Relaxed structures: Sr2HfTiO6

In Sr2HfTiO6 at 6 GPa, every Ti atom was replaced by Zr, Sn or Pb. Each began in the structure of Sr2HfTiO6, and the atoms and the lattice relaxed at 6 GPa within its symmetry.

Sr2HfZrO6 (P4/mmm), at 6 GPa, relaxed in PBEsol (Quantum ESPRESSO):
{"group": "P4/mmm", "cell": {"a": 5.76, "c": 4.073}, "sites": [["Hf", "1c", 0.5, 0.5, 0], ["O", "1b", 0, 0, 0.5], ["O", "1d", 0.5, 0.5, 0.5], ["O", "4j", 0.2507, 0.2507, 0], ["Sr", "2e", 0, 0.5, 0.5], ["Zr", "1a", 0, 0, 0]]}

Sr2HfSnO6 (P4/mmm), at 6 GPa, relaxed in PBEsol (Quantum ESPRESSO):
{"group": "P4/mmm", "cell": {"a": 5.697, "c": 4.052}, "sites": [["Hf", "1c", 0.5, 0.5, 0], ["O", "1b", 0, 0, 0.5], ["O", "1d", 0.5, 0.5, 0.5], ["O", "4j", 0.2491, 0.2491, 0], ["Sn", "1a", 0, 0, 0], ["Sr", "2e", 0, 0.5, 0.5]]}

Sr2HfPbO6 (P4/mmm), at 6 GPa, relaxed in PBEsol (Quantum ESPRESSO):
{"group": "P4/mmm", "cell": {"a": 5.802, "c": 4.118}, "sites": [["Hf", "1c", 0.5, 0.5, 0], ["O", "1b", 0, 0, 0.5], ["O", "1d", 0.5, 0.5, 0.5], ["O", "4j", 0.2545, 0.2545, 0], ["Pb", "1a", 0, 0, 0], ["Sr", "2e", 0, 0.5, 0.5]]}
